Relaxed structures: ScIn2GaO6

The Sc and Ga atoms of ScIn2GaO6 were arranged in different patterns on the sites that they share. All patterns used one cell of 20 atoms with 4 of these sites, and the atoms and the lattice relaxed.

ScIn2GaO6 (R3), relaxed in PBE (VASP):
{"group": "R3", "cell": {"a": 5.394, "c": 14.437}, "sites": [["Ga", "3a", 0, 0, 0.3525], ["In", "3a", 0, 0, 0.1399], ["In", "3a", 0, 0, 0.8593], ["O", "9b", 0.006, 0.7106, 0.2539], ["O", "9b", 0.0408, 0.3489, 0.4137], ["Sc", "3a", 0, 0, 0.6456]]}

ScIn2GaO6 (R-3), R-3 order with 0% unlike pairs, relaxed in PBE (VASP):
{"group": "R-3", "cell": {"a": 5.392, "c": 28.904}, "sites": [["Ga", "6c", 0, 0, 0.176], ["In", "6c", 0, 0, 0.0719], ["In", "6c", 0, 0, 0.4316], ["O", "18f", 0.0103, 0.7071, 0.3748], ["O", "18f", 0.0217, 0.7108, 0.8718], ["Sc", "6c", 0, 0, 0.3229]]}
